Relaxed structures from a DFT study of Y on Al's site in AlSb (F-43m)

They can include metastable forms and reference structures, such as a clean host or a free molecule. Learned potentials proposed many of the starting structures, and made any amorphous part.

A periodic cell (Al26Sb27Y), relaxed in r2SCAN+rVV10:
54
Lattice="9.2372 0 -9.2372 0 9.2372 -9.2372 9.2372 9.2372 0" pbc="T T T"
Al 12.163 12.161 -18.444
Al 15.299 15.314 -18.27
Sb 10.457 10.495 -17.254
Sb 13.72 13.729 -16.921
Sb 16.875 16.878 -16.73
Al 12.15 9.303 -15.562
Al 9.267 12.162 -15.547
Al 15.39 12.326 -15.386
Al 12.317 15.392 -15.392
Al 9.268 6.133 -15.304
Al 6.139 9.272 -15.302
Sb 13.728 10.791 -13.984
Sb 10.787 13.73 -13.989
Sb 10.811 7.736 -13.83
Sb 7.724 10.823 -13.81
Sb 16.926 13.849 -13.835
Sb 13.862 16.916 -13.845
Al 15.327 9.471 -12.384
Al 9.444 15.32 -12.409
Al 9.279 3.156 -12.314
Al 6.18 6.169 -12.293
Al 12.375 6.219 -12.28
Al 3.171 9.275 -12.331
Al 9.251 9.251 -12.294
Al 12.324 12.326 -12.322
Al 6.201 12.394 -12.275
Sb 7.715 7.713 -10.759
Sb 10.797 10.799 -10.757
Sb 16.926 10.949 -10.781
Sb 13.874 13.849 -10.785
Sb 10.979 16.884 -10.828
Sb 10.828 4.669 -10.748
Sb 13.946 7.762 -10.718
Sb 4.666 10.826 -10.748
Sb 7.76 13.953 -10.715
Al 6.157 3.157 -9.193
Al 3.17 6.133 -9.204
Al 9.256 6.18 -9.219
Al 6.181 9.251 -9.223
Al 12.35 9.291 -9.186
Al 9.288 12.344 -9.187
Sb 4.646 7.737 -7.662
Sb 10.796 7.728 -7.678
Sb 7.717 10.8 -7.677
Sb 10.817 13.893 -7.657
Sb 7.726 4.669 -7.646
Sb 13.893 10.82 -7.65
Al 3.117 3.12 -6.119
Al 6.197 6.221 -6.098
Al 9.289 9.293 -6.124
Sb 4.656 4.672 -4.582
Sb 10.823 10.821 -4.579
Sb 7.758 7.765 -4.527
Y 8.121 8.072 -1.111

A periodic cell (Al26Sb27Y, charge +2), relaxed in r2SCAN+rVV10:
54
Lattice="9.2372 0 -9.2372 0 9.2372 -9.2372 9.2372 9.2372 0" pbc="T T T"
Sb 10.617 10.46 -17.1
Sb 13.746 13.72 -16.946
Sb 16.386 16.83 -16.392
Al 9.245 12.161 -15.525
Al 12.299 9.252 -15.42
Al 15.372 12.314 -15.379
Al 9.144 6.207 -15.196
Sb 10.772 13.725 -13.976
Sb 13.851 10.75 -13.866
Sb 13.861 16.809 -13.873
Sb 10.772 7.756 -13.796
Sb 16.937 13.72 -13.751
Sb 7.715 10.914 -13.721
Al 6.229 6.114 -12.253
Al 12.271 6.164 -12.278
Al 9.232 9.276 -12.258
Al 15.402 9.254 -12.312
Al 12.335 12.316 -12.348
Sb 11.322 16.838 -11.333
Sb 10.766 4.555 -10.771
Sb 7.729 7.696 -10.753
Sb 13.79 7.754 -10.778
Sb 4.764 10.916 -10.761
Sb 10.756 10.874 -10.763
Sb 13.96 13.727 -10.784
Sb 7.793 14.165 -10.69
Sb 17.077 10.469 -10.634
Al 3.281 6.215 -9.337
Al 15.511 12.17 -9.254
Y 9.227 17.291 -9.252
Al 9.237 6.098 -9.243
Al 15.192 6.203 -9.154
Al 6.229 9.278 -9.247
Al 12.252 9.276 -9.239
Al 2.955 12.157 -9.234
Al 9.241 12.44 -9.24
Sb 10.683 14.175 -7.799
Sb 7.706 4.559 -7.713
Sb 10.746 7.697 -7.735
Sb 4.686 7.76 -7.709
Sb 7.723 10.873 -7.721
Sb 13.71 10.919 -7.726
Al 3.013 3.349 -6.229
Al 12.247 6.112 -6.239
Al 6.203 6.171 -6.207
Al 9.248 9.277 -6.225
Al 5.95 0.392 -5.961
Sb 10.765 10.912 -4.762
Sb 7.704 7.758 -4.687
Sb 4.619 4.739 -4.627
Al 3.302 0.385 -3.296
Al 9.331 6.207 -3.29
Al 6.221 3.347 -3.023
Al 9.229 12.16 -2.964

A periodic cell (Al26Sb27Y, charge -2), relaxed in r2SCAN+rVV10:
54
Lattice="9.2372 0 -9.2372 0 9.2372 -9.2372 9.2372 9.2372 0" pbc="T T T"
Al 12.187 12.177 -18.445
Al 15.22 15.414 -18.265
Sb 10.488 10.534 -17.228
Sb 13.778 13.711 -16.929
Sb 16.951 16.966 -16.863
Al 12.193 9.345 -15.524
Al 9.263 12.174 -15.535
Al 9.227 6.189 -15.353
Al 12.343 15.343 -15.397
Al 15.375 18.463 -15.372
Sb 10.824 13.687 -13.969
Sb 13.826 10.75 -13.903
Sb 13.845 16.925 -13.86
Sb 10.804 7.742 -13.846
Sb 7.693 10.806 -13.836
Sb 16.943 13.868 -13.838
Al 9.498 15.331 -12.462
Al 9.243 3.12 -12.286
Al 6.167 6.175 -12.305
Al 12.348 6.24 -12.264
Al 3.103 9.224 -12.313
Al 9.249 9.263 -12.305
Al 12.362 12.284 -12.298
Al 6.215 12.399 -12.261
Al 15.413 9.464 -12.247
Sb 10.82 4.654 -10.766
Sb 7.719 7.711 -10.758
Sb 4.648 10.81 -10.775
Sb 13.867 13.87 -10.772
Sb 10.828 16.948 -10.759
Sb 13.805 7.812 -10.68
Sb 10.795 10.787 -10.733
Sb 7.784 13.963 -10.723
Sb 17.134 10.899 -10.586
Al 6.172 3.109 -9.241
Al 3.117 6.185 -9.243
Al 9.256 6.154 -9.213
Al 6.177 9.262 -9.221
Al 9.29 12.358 -9.198
Al 12.326 9.286 -9.13
Sb 7.698 4.647 -7.659
Sb 4.635 7.741 -7.666
Sb 10.806 7.692 -7.659
Sb 7.752 10.788 -7.676
Sb 10.812 13.913 -7.654
Sb 13.873 10.854 -7.64
Al 3.126 3.158 -6.093
Al 6.215 6.242 -6.109
Al 9.33 9.264 -6.127
Al 6.185 12.299 -6.129
Sb 4.67 4.717 -4.556
Sb 7.826 7.758 -4.603
Sb 10.822 10.841 -4.582
Y 7.84 7.886 -1.38

A periodic cell (Al26Sb27Y, charge -2, atomic moments summing to 0.8 μB), relaxed in r2SCAN+rVV10:
54
Lattice="9.2372 0 -9.2372 0 9.2372 -9.2372 9.2372 9.2372 0" pbc="T T T"
Al 12.181 12.182 -18.415
Al 15.332 15.35 -18.283
Sb 10.484 10.518 -17.23
Sb 13.763 13.753 -16.929
Sb 16.956 16.98 -16.852
Al 12.178 9.343 -15.536
Al 9.297 12.181 -15.532
Al 9.215 6.178 -15.366
Al 6.166 9.226 -15.355
Al 15.399 12.318 -15.377
Al 12.324 15.38 -15.383
Sb 10.802 7.732 -13.858
Sb 13.789 10.766 -13.923
Sb 10.776 13.755 -13.944
Sb 7.708 10.819 -13.843
Sb 16.949 13.854 -13.836
Sb 13.86 16.931 -13.844
Al 9.438 15.359 -12.367
Al 9.24 3.11 -12.275
Al 6.173 6.162 -12.3
Al 12.359 6.24 -12.266
Al 3.12 9.231 -12.297
Al 9.253 9.262 -12.311
Al 15.41 9.481 -12.304
Al 12.334 12.32 -12.315
Al 6.206 12.374 -12.27
Sb 10.824 4.651 -10.761
Sb 7.716 7.714 -10.759
Sb 4.638 10.822 -10.761
Sb 13.873 13.854 -10.761
Sb 13.878 7.793 -10.705
Sb 10.799 10.795 -10.744
Sb 7.762 13.869 -10.706
Sb 10.86 16.994 -10.739
Sb 17.073 10.86 -10.637
Al 3.11 6.181 -9.255
Al 6.195 3.108 -9.236
Al 9.259 6.164 -9.214
Al 6.169 9.262 -9.218
Al 12.345 9.279 -9.178
Al 9.292 12.343 -9.184
Sb 7.712 4.648 -7.652
Sb 4.621 7.733 -7.67
Sb 10.803 7.719 -7.672
Sb 7.737 10.793 -7.67
Sb 13.895 10.826 -7.65
Sb 10.819 13.905 -7.656
Al 3.126 3.134 -6.11
Al 6.209 6.236 -6.114
Al 9.305 9.278 -6.122
Sb 4.669 4.693 -4.567
Sb 7.769 7.793 -4.596
Sb 10.827 10.828 -4.573
Y 7.89 7.883 -1.345

A periodic cell (Al26Sb27Y, charge -4, atomic moments summing to 0.7 μB), relaxed in r2SCAN+rVV10:
54
Lattice="9.2372 0 -9.2372 0 9.2372 -9.2372 9.2372 9.2372 0" pbc="T T T"
Al 15.424 15.41 -18.344
Y 9.742 9.897 -17.943
Sb 13.779 13.727 -17.076
Sb 16.972 17.024 -16.917
Sb 11.608 11.164 -16.082
Al 12.262 15.229 -15.452
Al 15.246 12.216 -15.364
Al 15.357 18.427 -15.384
Al 9.17 6.214 -15.337
Sb 13.818 10.514 -13.895
Sb 10.64 13.743 -13.92
Sb 16.843 13.82 -13.928
Sb 13.781 16.852 -13.929
Sb 7.64 10.771 -13.839
Sb 10.754 7.673 -13.748
Al 12.353 12.22 -12.466
Al 15.359 15.363 -12.357
Al 12.333 18.43 -12.351
Al 9.183 3.163 -12.33
Al 9.22 9.272 -12.295
Al 6.209 12.346 -12.266
Al 9.379 15.427 -12.272
Al 12.365 6.218 -12.245
Al 15.485 9.366 -12.231
Sb 13.79 13.824 -10.867
Sb 10.778 4.671 -10.788
Sb 7.666 7.7 -10.81
Sb 4.638 10.776 -10.829
Sb 10.793 10.818 -10.766
Sb 13.948 7.746 -10.712
Sb 16.993 10.888 -10.723
Sb 7.74 13.939 -10.738
Sb 10.803 17.044 -10.72
Al 6.15 3.161 -9.292
Al 3.147 6.22 -9.302
Al 9.221 6.196 -9.254
Al 6.182 9.272 -9.255
Al 12.338 9.267 -9.219
Al 9.281 12.384 -9.198
Sb 7.684 4.677 -7.693
Sb 4.723 7.686 -7.71
Sb 10.787 7.703 -7.688
Sb 7.714 10.818 -7.687
Sb 13.877 10.841 -7.683
Sb 10.812 13.977 -7.668
Al 2.241 8.37 -6.989
Al 9.14 2.855 -6.37
Al 3.099 3.155 -6.142
Al 6.229 6.226 -6.107
Al 9.26 9.27 -6.136
Sb 4.667 4.677 -4.572
Sb 10.797 10.843 -4.598
Sb 7.771 7.747 -4.524
Al 2.841 2.829 -0.092

A periodic cell (Al26Sb27Y, charge -3, atomic moments summing to 0.4 μB), relaxed in r2SCAN+rVV10:
54
Lattice="9.2372 0 -9.2372 0 9.2372 -9.2372 9.2372 9.2372 0" pbc="T T T"
Al 12.194 12.186 -18.439
Al 15.278 15.396 -18.298
Sb 10.489 10.539 -17.229
Sb 13.784 13.743 -16.94
Sb 16.962 16.984 -16.869
Al 12.194 9.342 -15.524
Al 9.274 12.182 -15.524
Al 9.215 6.183 -15.368
Al 12.333 15.35 -15.39
Al 15.386 18.455 -15.369
Sb 10.803 7.731 -13.85
Sb 13.818 10.765 -13.905
Sb 10.788 13.731 -13.942
Sb 13.845 16.924 -13.855
Sb 7.691 10.811 -13.838
Sb 16.944 13.865 -13.841
Al 9.439 15.353 -12.406
Al 9.232 3.105 -12.286
Al 6.168 6.171 -12.304
Al 12.362 6.246 -12.254
Al 3.101 9.218 -12.305
Al 9.253 9.265 -12.308
Al 15.422 9.468 -12.272
Al 12.343 12.299 -12.305
Al 6.22 12.394 -12.256
Sb 10.818 4.651 -10.773
Sb 7.72 7.71 -10.755
Sb 4.645 10.814 -10.777
Sb 13.867 13.866 -10.768
Sb 13.823 7.833 -10.685
Sb 10.797 10.79 -10.729
Sb 7.79 13.893 -10.707
Sb 10.827 16.976 -10.741
Sb 17.128 10.872 -10.587
Al 3.106 6.182 -9.254
Al 6.179 3.097 -9.247
Al 9.259 6.15 -9.211
Al 6.173 9.265 -9.216
Al 9.295 12.35 -9.19
Al 12.329 9.277 -9.144
Sb 7.696 4.644 -7.659
Sb 4.632 7.729 -7.668
Sb 10.806 7.697 -7.661
Sb 7.756 10.79 -7.674
Sb 13.877 10.843 -7.642
Sb 10.823 13.901 -7.648
Al 3.138 3.149 -6.091
Al 6.222 6.24 -6.104
Al 9.325 9.265 -6.128
Al 6.178 12.307 -6.142
Sb 4.676 4.712 -4.552
Sb 7.811 7.794 -4.621
Sb 10.827 10.839 -4.584
Y 7.824 7.859 -1.397

A periodic cell (Al26Sb27Y, charge -1, atomic moments summing to 0.4 μB), relaxed in r2SCAN+rVV10:
54
Lattice="9.2372 0 -9.2372 0 9.2372 -9.2372 9.2372 9.2372 0" pbc="T T T"
Al 12.169 12.164 -18.427
Al 15.271 15.352 -18.246
Sb 10.48 10.502 -17.234
Sb 13.752 13.706 -16.914
Sb 16.932 16.952 -16.837
Al 12.178 9.345 -15.535
Al 9.283 12.164 -15.546
Al 6.146 9.237 -15.35
Al 15.412 12.305 -15.361
Al 12.329 15.362 -15.39
Al 9.235 6.183 -15.347
Sb 10.803 13.706 -13.97
Sb 13.797 10.753 -13.919
Sb 13.854 16.922 -13.851
Sb 10.807 7.746 -13.849
Sb 7.71 10.812 -13.838
Sb 16.948 13.862 -13.837
Al 9.475 15.341 -12.435
Al 9.257 3.135 -12.286
Al 6.174 6.167 -12.3
Al 12.353 6.234 -12.273
Al 3.121 9.236 -12.318
Al 9.249 9.259 -12.303
Al 15.412 9.472 -12.29
Al 12.352 12.304 -12.306
Al 6.197 12.378 -12.278
Sb 10.83 4.656 -10.753
Sb 7.716 7.713 -10.758
Sb 4.64 10.812 -10.762
Sb 13.872 13.862 -10.765
Sb 10.868 16.95 -10.772
Sb 13.881 7.771 -10.696
Sb 10.796 10.795 -10.744
Sb 17.058 10.915 -10.653
Sb 7.748 13.951 -10.73
Al 6.181 3.132 -9.218
Al 3.126 6.18 -9.237
Al 9.257 6.165 -9.216
Al 6.174 9.259 -9.222
Al 12.342 9.283 -9.161
Al 9.283 12.36 -9.193
Sb 4.627 7.746 -7.666
Sb 10.805 7.709 -7.669
Sb 7.736 10.793 -7.677
Sb 10.812 13.916 -7.66
Sb 7.717 4.655 -7.646
Sb 13.889 10.836 -7.649
Al 3.117 3.141 -6.114
Al 6.202 6.235 -6.116
Al 9.313 9.277 -6.126
Sb 4.661 4.697 -4.574
Sb 7.784 7.764 -4.579
Sb 10.822 10.833 -4.577
Y 7.936 7.957 -1.295

A periodic cell (Al26Sb27Y, charge +1, atomic moments summing to 0.6 μB), relaxed in r2SCAN+rVV10:
54
Lattice="9.2372 0 -9.2372 0 9.2372 -9.2372 9.2372 9.2372 0" pbc="T T T"
Sb 10.646 10.588 -17.07
Sb 13.757 13.771 -16.925
Sb 16.54 16.722 -16.501
Al 9.251 12.23 -15.492
Al 12.285 9.266 -15.427
Al 15.382 12.328 -15.383
Al 9.228 6.139 -15.252
Sb 10.787 13.772 -13.956
Sb 13.835 10.775 -13.876
Sb 13.854 16.943 -13.858
Sb 10.782 7.739 -13.818
Sb 7.719 10.865 -13.79
Sb 16.921 13.793 -13.776
Al 9.237 3.048 -12.251
Al 6.179 6.181 -12.293
Al 12.311 6.184 -12.287
Al 9.236 9.269 -12.287
Al 15.39 9.285 -12.319
Al 12.327 12.328 -12.33
Sb 11.212 16.721 -11.17
Sb 10.777 4.624 -10.761
Sb 7.709 7.721 -10.763
Sb 13.845 7.744 -10.761
Sb 10.774 10.829 -10.767
Sb 4.69 10.867 -10.753
Sb 13.933 13.792 -10.789
Sb 16.982 10.708 -10.725
Sb 7.755 14.004 -10.72
Y 9.115 17.672 -9.36
Al 6.221 3.049 -9.234
Al 12.221 2.995 -9.227
Al 3.222 6.139 -9.241
Al 15.263 6.137 -9.19
Al 9.239 6.165 -9.234
Al 6.188 9.27 -9.233
Al 12.299 9.275 -9.227
Al 9.248 12.368 -9.225
Sb 7.714 4.623 -7.695
Sb 4.658 7.738 -7.688
Sb 10.768 7.725 -7.706
Sb 7.71 10.829 -7.695
Sb 13.803 10.867 -7.71
Sb 10.746 13.988 -7.726
Al 3.061 3.206 -6.173
Al 6.19 6.183 -6.159
Al 12.295 6.175 -6.181
Al 9.249 9.274 -6.172
Al 6.053 0.215 -6.043
Sb 10.765 10.866 -4.666
Sb 4.625 4.691 -4.611
Sb 7.715 7.744 -4.624
Al 3.197 0.215 -3.18
Al 9.288 6.135 -3.211
Al 6.194 3.219 -3.046

A periodic cell (Al26Sb27Y, charge +2), relaxed in HSE06:
54
Lattice="9.2372 0 -9.2372 0 9.2372 -9.2372 9.2372 9.2372 0" pbc="T T T"
Sb 10.612 10.477 -17.106
Sb 13.761 13.73 -16.949
Sb 16.373 16.83 -16.38
Al 9.253 12.167 -15.522
Al 12.288 9.26 -15.431
Al 15.372 12.304 -15.379
Al 9.15 6.209 -15.206
Sb 10.769 13.734 -13.96
Sb 13.852 10.735 -13.865
Sb 13.86 16.786 -13.869
Sb 10.775 7.758 -13.805
Sb 16.942 13.729 -13.766
Sb 7.721 10.914 -13.728
Al 12.266 6.164 -12.275
Al 9.235 9.274 -12.262
Al 15.415 9.259 -12.3
Al 12.336 12.306 -12.348
Al 6.236 6.105 -12.246
Sb 11.333 16.837 -11.342
Sb 10.761 4.553 -10.768
Sb 7.729 7.701 -10.752
Sb 13.797 7.754 -10.782
Sb 4.758 10.916 -10.758
Sb 10.755 10.869 -10.763
Sb 13.948 13.734 -10.781
Sb 7.79 14.151 -10.693
Sb 17.086 10.482 -10.627
Al 3.271 6.213 -9.329
Al 15.509 12.174 -9.261
Y 9.228 17.313 -9.252
Al 9.237 6.101 -9.244
Al 15.204 6.205 -9.162
Al 6.223 9.276 -9.243
Al 12.257 9.274 -9.243
Al 2.96 12.165 -9.228
Al 9.239 12.434 -9.242
Sb 10.684 14.158 -7.796
Sb 7.712 4.555 -7.719
Sb 10.745 7.702 -7.737
Sb 4.679 7.759 -7.705
Sb 7.724 10.869 -7.721
Sb 13.716 10.919 -7.73
Al 3.02 3.341 -6.223
Al 12.239 6.103 -6.245
Al 6.207 6.167 -6.212
Al 9.244 9.274 -6.22
Al 5.947 0.397 -5.958
Sb 10.76 10.914 -4.759
Sb 7.7 7.757 -4.68
Sb 4.619 4.746 -4.625
Al 3.299 0.391 -3.297
Al 9.323 6.207 -3.278
Al 6.216 3.336 -3.029
Al 9.222 12.166 -2.968

A periodic cell (Al26Sb27Y, charge +1, net moment 1 μB), relaxed in HSE06:
54
Lattice="9.2372 0 -9.2372 0 9.2372 -9.2372 9.2372 9.2372 0" pbc="T T T"
Al 12.226 12.236 -18.459
Sb 10.652 10.603 -17.064
Sb 13.771 13.777 -16.931
Sb 16.548 16.73 -16.513
Al 9.255 12.233 -15.488
Al 12.28 9.267 -15.432
Al 15.379 12.322 -15.38
Al 9.232 6.143 -15.258
Sb 13.836 10.76 -13.875
Sb 10.78 13.778 -13.942
Sb 13.853 16.927 -13.858
Sb 10.784 7.741 -13.82
Sb 7.722 10.864 -13.792
Sb 16.925 13.799 -13.787
Al 9.234 3.046 -12.258
Al 6.183 6.174 -12.289
Al 12.305 6.18 -12.284
Al 9.237 9.268 -12.287
Al 15.395 9.284 -12.314
Al 12.33 12.321 -12.333
Sb 11.201 16.729 -11.163
Sb 10.774 4.616 -10.761
Sb 7.712 7.72 -10.761
Sb 13.843 7.745 -10.765
Sb 10.776 10.829 -10.768
Sb 4.686 10.866 -10.75
Sb 13.922 13.798 -10.786
Sb 16.978 10.72 -10.729
Sb 7.752 13.994 -10.723
Y 9.127 17.724 -9.349
Al 6.214 3.049 -9.236
Al 3.215 6.143 -9.237
Al 15.269 6.14 -9.198
Al 9.241 6.16 -9.233
Al 6.188 9.269 -9.234
Al 12.298 9.274 -9.228
Al 9.248 12.365 -9.225
Sb 7.715 4.616 -7.699
Sb 4.657 7.74 -7.687
Sb 10.768 7.724 -7.706
Sb 7.707 10.829 -7.695
Sb 13.803 10.863 -7.707
Sb 10.748 13.98 -7.724
Al 3.066 3.202 -6.169
Al 6.193 6.179 -6.165
Al 12.29 6.163 -6.185
Al 9.248 9.273 -6.173
Al 6.054 0.211 -6.042
Sb 10.768 10.862 -4.666
Sb 4.628 4.694 -4.608
Sb 7.711 7.745 -4.627
Al 3.198 0.21 -3.18
Al 9.279 6.139 -3.205
Al 6.192 3.211 -3.047

A periodic cell (Al26Sb27Y), relaxed in HSE06:
54
Lattice="9.2372 0 -9.2372 0 9.2372 -9.2372 9.2372 9.2372 0" pbc="T T T"
Al 12.156 12.154 -18.425
Al 15.308 15.322 -18.269
Sb 10.448 10.479 -17.264
Sb 13.727 13.732 -16.926
Sb 16.881 16.885 -16.736
Al 12.146 9.316 -15.566
Al 9.287 12.156 -15.554
Al 15.393 12.325 -15.387
Al 12.318 15.389 -15.392
Al 9.268 6.138 -15.311
Al 6.142 9.272 -15.309
Sb 13.732 10.789 -13.979
Sb 10.783 13.734 -13.982
Sb 10.814 7.742 -13.838
Sb 7.73 10.826 -13.823
Sb 16.932 13.852 -13.837
Sb 13.862 16.924 -13.847
Al 15.332 9.469 -12.38
Al 9.444 15.326 -12.4
Al 9.275 3.15 -12.314
Al 6.179 6.169 -12.294
Al 12.366 6.216 -12.278
Al 3.163 9.274 -12.329
Al 9.251 9.251 -12.299
Al 12.323 12.325 -12.32
Al 6.2 12.383 -12.275
Sb 7.716 7.715 -10.758
Sb 10.795 10.797 -10.755
Sb 16.923 10.949 -10.784
Sb 13.872 13.852 -10.779
Sb 10.973 16.889 -10.824
Sb 10.827 4.656 -10.744
Sb 13.95 7.759 -10.721
Sb 4.653 10.826 -10.743
Sb 7.756 13.957 -10.718
Al 6.157 3.151 -9.196
Al 3.163 6.139 -9.204
Al 9.255 6.174 -9.22
Al 6.177 9.252 -9.223
Al 12.352 9.286 -9.189
Al 9.285 12.347 -9.19
Sb 4.637 7.743 -7.659
Sb 10.794 7.725 -7.68
Sb 7.72 10.798 -7.678
Sb 13.892 10.819 -7.653
Sb 10.816 13.894 -7.657
Sb 7.731 4.656 -7.647
Al 3.119 3.12 -6.117
Al 6.197 6.216 -6.107
Al 9.286 9.286 -6.122
Sb 4.658 4.674 -4.579
Sb 10.82 10.82 -4.58
Sb 7.753 7.76 -4.523
Y 8.15 8.108 -1.083

A periodic cell (Al26Sb27Y, charge -1, net moment 1 μB), relaxed in HSE06:
54
Lattice="9.2372 0 -9.2372 0 9.2372 -9.2372 9.2372 9.2372 0" pbc="T T T"
Al 12.169 12.164 -18.427
Al 15.271 15.352 -18.246
Sb 10.48 10.502 -17.234
Sb 13.752 13.706 -16.914
Sb 16.932 16.952 -16.837
Al 12.178 9.345 -15.535
Al 9.283 12.164 -15.546
Al 6.146 9.237 -15.35
Al 15.412 12.305 -15.361
Al 12.329 15.362 -15.39
Al 9.235 6.183 -15.347
Sb 10.803 13.706 -13.97
Sb 13.797 10.753 -13.919
Sb 13.854 16.922 -13.851
Sb 10.807 7.746 -13.849
Sb 7.71 10.812 -13.838
Sb 16.948 13.862 -13.837
Al 9.475 15.341 -12.435
Al 9.257 3.135 -12.286
Al 6.174 6.167 -12.3
Al 12.353 6.234 -12.273
Al 3.121 9.236 -12.318
Al 9.249 9.259 -12.303
Al 15.412 9.472 -12.29
Al 12.352 12.304 -12.306
Al 6.197 12.378 -12.278
Sb 10.83 4.656 -10.753
Sb 7.716 7.713 -10.758
Sb 4.64 10.812 -10.762
Sb 13.872 13.862 -10.765
Sb 10.868 16.95 -10.772
Sb 13.881 7.771 -10.696
Sb 10.796 10.795 -10.744
Sb 17.058 10.915 -10.653
Sb 7.748 13.951 -10.73
Al 6.181 3.132 -9.218
Al 3.126 6.18 -9.237
Al 9.257 6.165 -9.216
Al 6.174 9.259 -9.222
Al 12.342 9.283 -9.161
Al 9.283 12.36 -9.193
Sb 4.627 7.746 -7.666
Sb 10.805 7.709 -7.669
Sb 7.736 10.793 -7.677
Sb 10.812 13.916 -7.66
Sb 7.717 4.655 -7.646
Sb 13.889 10.836 -7.649
Al 3.117 3.141 -6.114
Al 6.202 6.235 -6.116
Al 9.313 9.277 -6.126
Sb 4.661 4.697 -4.574
Sb 7.784 7.764 -4.579
Sb 10.822 10.833 -4.577
Y 7.936 7.957 -1.295

A periodic cell (Al26Sb27Y, charge -2, net moment 2 μB), relaxed in HSE06:
54
Lattice="9.2372 0 -9.2372 0 9.2372 -9.2372 9.2372 9.2372 0" pbc="T T T"
Al 12.181 12.182 -18.415
Al 15.332 15.35 -18.283
Sb 10.484 10.518 -17.23
Sb 13.763 13.753 -16.929
Sb 16.956 16.98 -16.852
Al 12.178 9.343 -15.536
Al 9.297 12.181 -15.532
Al 9.215 6.178 -15.366
Al 6.166 9.226 -15.355
Al 15.399 12.318 -15.377
Al 12.324 15.38 -15.383
Sb 10.802 7.732 -13.858
Sb 13.789 10.766 -13.923
Sb 10.776 13.755 -13.944
Sb 7.708 10.819 -13.843
Sb 16.949 13.854 -13.836
Sb 13.86 16.931 -13.844
Al 9.438 15.359 -12.367
Al 9.24 3.11 -12.275
Al 6.173 6.162 -12.3
Al 12.359 6.24 -12.266
Al 3.12 9.231 -12.297
Al 9.253 9.262 -12.311
Al 15.41 9.481 -12.304
Al 12.334 12.32 -12.315
Al 6.206 12.374 -12.27
Sb 10.824 4.651 -10.761
Sb 7.716 7.714 -10.759
Sb 4.638 10.822 -10.761
Sb 13.873 13.854 -10.761
Sb 13.878 7.793 -10.705
Sb 10.799 10.795 -10.744
Sb 7.762 13.869 -10.706
Sb 10.86 16.994 -10.739
Sb 17.073 10.86 -10.637
Al 3.11 6.181 -9.255
Al 6.195 3.108 -9.236
Al 9.259 6.164 -9.214
Al 6.169 9.262 -9.218
Al 12.345 9.279 -9.178
Al 9.292 12.343 -9.184
Sb 7.712 4.648 -7.652
Sb 4.621 7.733 -7.67
Sb 10.803 7.719 -7.672
Sb 7.737 10.793 -7.67
Sb 13.895 10.826 -7.65
Sb 10.819 13.905 -7.656
Al 3.126 3.134 -6.11
Al 6.209 6.236 -6.114
Al 9.305 9.278 -6.122
Sb 4.669 4.693 -4.567
Sb 7.769 7.793 -4.596
Sb 10.827 10.828 -4.573
Y 7.89 7.883 -1.345

A periodic cell (Al26Sb27Y, charge -4, net moment 2 μB), relaxed in HSE06:
54
Lattice="9.2372 0 -9.2372 0 9.2372 -9.2372 9.2372 9.2372 0" pbc="T T T"
Al 15.426 15.418 -18.34
Y 9.75 9.885 -17.942
Sb 13.781 13.73 -17.079
Sb 16.996 17.037 -16.947
Sb 11.605 11.169 -16.087
Al 15.239 12.225 -15.352
Al 12.268 15.226 -15.444
Al 15.38 18.415 -15.397
Al 9.164 6.227 -15.348
Sb 13.812 10.514 -13.902
Sb 10.638 13.737 -13.919
Sb 16.857 13.823 -13.925
Sb 13.78 16.873 -13.929
Sb 10.753 7.669 -13.756
Sb 7.641 10.768 -13.837
Al 12.367 12.226 -12.471
Al 15.355 15.364 -12.362
Al 9.181 3.149 -12.322
Al 9.222 9.264 -12.298
Al 6.212 12.349 -12.263
Al 9.38 15.431 -12.276
Al 12.318 18.419 -12.329
Al 12.359 6.218 -12.244
Al 15.481 9.386 -12.233
Sb 13.794 13.828 -10.853
Sb 10.776 4.665 -10.784
Sb 7.664 7.699 -10.808
Sb 4.638 10.773 -10.829
Sb 10.796 10.822 -10.777
Sb 13.955 7.749 -10.722
Sb 17.009 10.87 -10.706
Sb 7.745 13.947 -10.734
Sb 10.771 17.049 -10.703
Al 6.157 3.147 -9.295
Al 3.134 6.231 -9.308
Al 9.223 6.196 -9.251
Al 6.177 9.267 -9.251
Al 12.34 9.266 -9.225
Al 9.281 12.378 -9.197
Sb 7.685 4.67 -7.697
Sb 4.716 7.68 -7.712
Sb 10.794 7.704 -7.683
Sb 7.703 10.821 -7.679
Sb 13.882 10.832 -7.679
Sb 10.805 13.99 -7.673
Al 2.246 8.383 -6.985
Al 9.141 2.845 -6.373
Al 3.089 3.151 -6.151
Al 6.23 6.224 -6.112
Al 9.255 9.267 -6.135
Sb 4.661 4.676 -4.577
Sb 10.799 10.833 -4.593
Sb 7.759 7.752 -4.517
Al 2.845 2.826 -0.09
